Relaxed structures: SiC

Films of SiC with (10-10) faces were cut to different thicknesses. Hydrogen caps every broken bond. The in-plane lattice was held at the bulk's, and all atoms relaxed.

The (10-10) surface of SiC (P63mc), 5.4 Å film, hydrogen-capped, relaxed in r2SCAN (VASP):
24
Lattice="3.0768 0 0 0 10.0738 0 0 0 20.2362" pbc="T T F"
H 0 0.136 6.509
H 0 2.882 6.896
H 1.538 7.737 7.393
H 1.538 5.369 7.778
Si 0 0.627 7.916
C 0 2.508 7.93
Si 1.538 3.145 8.782
C 1.538 5.017 8.821
Si 1.538 8.199 8.81
C 1.538 10.071 8.794
Si 0 5.671 9.664
C 0 7.559 9.673
Si 1.538 0.635 10.573
C 1.538 2.522 10.563
Si 0 3.162 11.426
C 0 5.034 11.443
C 0 10.054 11.415
Si 0 8.182 11.454
Si 1.538 5.664 12.321
C 1.538 7.545 12.306
H 0 0.332 12.458
H 0 2.7 12.844
H 1.538 7.919 13.34
H 1.538 5.173 13.727

The (10-10) surface of SiC (P63mc), 8.0 Å film, hydrogen-capped, relaxed in r2SCAN (VASP):
32
Lattice="3.0768 0 0 0 10.0738 0 0 0 22.9156" pbc="T T F"
H 0 0.138 6.515
H 0 2.884 6.904
H 1.538 7.733 7.398
H 1.538 5.37 7.789
Si 0 0.629 7.921
C 0 2.509 7.937
Si 1.538 3.146 8.792
C 1.538 5.018 8.832
Si 1.538 8.196 8.815
C 1.538 10.069 8.797
Si 0 5.67 9.676
C 0 7.56 9.68
Si 1.538 0.626 10.575
C 1.538 2.519 10.569
Si 0 3.145 11.454
C 0 5.033 11.454
Si 0 8.182 11.461
C 0 10.07 11.462
Si 1.538 5.663 12.34
C 1.538 7.555 12.346
Si 0 0.633 13.239
C 0 2.523 13.235
Si 1.538 3.16 14.1
C 1.538 5.032 14.119
Si 1.538 8.183 14.124
C 1.538 10.055 14.083
Si 0 5.666 14.995
C 0 7.546 14.978
H 1.538 0.333 15.126
H 1.538 2.696 15.518
H 0 7.921 16.012
H 0 5.175 16.401

The (10-10) surface of SiC (P63mc), 10.7 Å film, hydrogen-capped, relaxed in r2SCAN (VASP):
40
Lattice="3.0768 0 0 0 10.0738 0 0 0 25.595" pbc="T T F"
H 0 0.138 6.522
H 0 2.884 6.91
H 1.538 7.733 7.405
H 1.538 5.37 7.798
Si 0 0.629 7.928
C 0 2.51 7.944
Si 1.538 3.146 8.799
C 1.538 5.018 8.84
Si 1.538 8.196 8.822
C 1.538 10.069 8.804
Si 0 5.669 9.685
C 0 7.559 9.687
Si 1.538 0.627 10.582
C 1.538 2.519 10.576
Si 0 3.145 11.463
C 0 5.034 11.463
Si 0 8.181 11.467
C 0 10.068 11.467
Si 1.538 5.662 12.351
C 1.538 7.557 12.353
Si 0 0.625 13.244
C 0 2.52 13.242
Si 1.538 3.144 14.128
C 1.538 5.031 14.128
Si 1.538 8.182 14.132
C 1.538 10.071 14.132
Si 0 5.664 15.013
C 0 7.556 15.019
Si 1.538 0.632 15.91
C 1.538 2.522 15.908
Si 0 3.159 16.773
C 0 5.032 16.791
Si 0 8.183 16.796
C 0 10.055 16.755
Si 1.538 5.666 17.667
C 1.538 7.547 17.651
H 0 0.333 17.797
H 0 2.696 18.19
H 1.538 7.921 18.684
H 1.538 5.174 19.073
